Relaxed structures: Bi2Sb2SeTe5

A uniaxial stress strained Bi2Sb2SeTe5 along [010]. Positive strain is tensile. Indices refer to the conventional cell of the ordered crystal (Cm). The atoms and the rest of the lattice relaxed, so that the only stress is the imposed one.

Bi2Sb2SeTe5 (Cm), relaxed in PBE+D3(BJ) (VASP):
{"group": "Cm", "cell": {"a": 20.02, "b": 4.283, "c": 7.437, "beta": 96.89}, "sites": [["Bi", "2a", 0.101, 0.5, 0.1945], ["Bi", "2a", 0.4005, 0.5, 0.3002], ["Sb", "2a", 0.1042, 0, 0.706], ["Sb", "2a", 0.3989, 0, 0.8019], ["Se", "2a", 0.1773, 0.5, 0.8836], ["Te", "2a", 0.0046, 0.5, 0.507], ["Te", "2a", 0.1897, 0, 0.4021], ["Te", "2a", 0.3109, 0, 0.0953], ["Te", "2a", 0.3132, 0.5, 0.6154], ["Te", "2a", 0.4997, 0.5, 0.994]]}

Bi2Sb2SeTe5 (Cm), +1.5% uniaxial strain along [010], relaxed in PBE+D3(BJ) (VASP):
{"group": "Cm", "cell": {"a": 19.92, "b": 4.347, "c": 7.407, "beta": 97.46}, "sites": [["Bi", "2a", 0.0997, 0, 0.7], ["Bi", "2a", 0.3989, 0, 0.8059], ["Sb", "2a", 0.1013, 0.5, 0.1983], ["Sb", "2a", 0.3956, 0.5, 0.2938], ["Se", "2a", 0.3225, 0, 0.116], ["Te", "2a", 0.0003, 0, 0.0059], ["Te", "2a", 0.1868, 0, 0.3847], ["Te", "2a", 0.1893, 0.5, 0.9049], ["Te", "2a", 0.3103, 0.5, 0.5976], ["Te", "2a", 0.4953, 0, 0.4927]]}

Bi2Sb2SeTe5 (Cm), +3% uniaxial strain along [010], relaxed in PBE+D3(BJ) (VASP):
{"group": "Cm", "cell": {"a": 19.824, "b": 4.412, "c": 7.376, "beta": 98.05}, "sites": [["Bi", "2a", 0.1013, 0.5, 0.1936], ["Bi", "2a", 0.4001, 0.5, 0.2999], ["Sb", "2a", 0.1045, 0, 0.7064], ["Sb", "2a", 0.3986, 0, 0.8014], ["Se", "2a", 0.1776, 0.5, 0.8843], ["Te", "2a", 0.0047, 0.5, 0.5073], ["Te", "2a", 0.1898, 0, 0.4027], ["Te", "2a", 0.3106, 0, 0.0948], ["Te", "2a", 0.3131, 0.5, 0.6153], ["Te", "2a", 0.4997, 0.5, 0.9943]]}

Bi2Sb2SeTe5 (Cm), +4.5% uniaxial strain along [010], relaxed in PBE+D3(BJ) (VASP):
{"group": "Cm", "cell": {"a": 19.728, "b": 4.476, "c": 7.344, "beta": 98.62}, "sites": [["Bi", "2a", 0.1001, 0, 0.7005], ["Bi", "2a", 0.3985, 0, 0.8067], ["Sb", "2a", 0.1016, 0.5, 0.1989], ["Sb", "2a", 0.3953, 0.5, 0.2932], ["Se", "2a", 0.3223, 0, 0.1155], ["Te", "2a", 0.0002, 0, 0.0055], ["Te", "2a", 0.187, 0, 0.3847], ["Te", "2a", 0.1896, 0.5, 0.9054], ["Te", "2a", 0.3102, 0.5, 0.597], ["Te", "2a", 0.4952, 0, 0.4926]]}

Bi2Sb2SeTe5 (Cm), +4.5% uniaxial strain along [010], other dimensions held, relaxed in PBE+D3(BJ) (VASP):
{"group": "Cm", "cell": {"a": 20.02, "b": 4.476, "c": 7.436, "beta": 96.89}, "sites": [["Bi", "2a", 0.0984, 0, 0.6955], ["Bi", "2a", 0.3993, 0, 0.81], ["Sb", "2a", 0.1004, 0.5, 0.195], ["Sb", "2a", 0.397, 0.5, 0.2984], ["Se", "2a", 0.326, 0, 0.1252], ["Te", "2a", 0.0002, 0, 0.0047], ["Te", "2a", 0.1846, 0, 0.3768], ["Te", "2a", 0.186, 0.5, 0.8963], ["Te", "2a", 0.3125, 0.5, 0.6039], ["Te", "2a", 0.4955, 0, 0.4942]]}
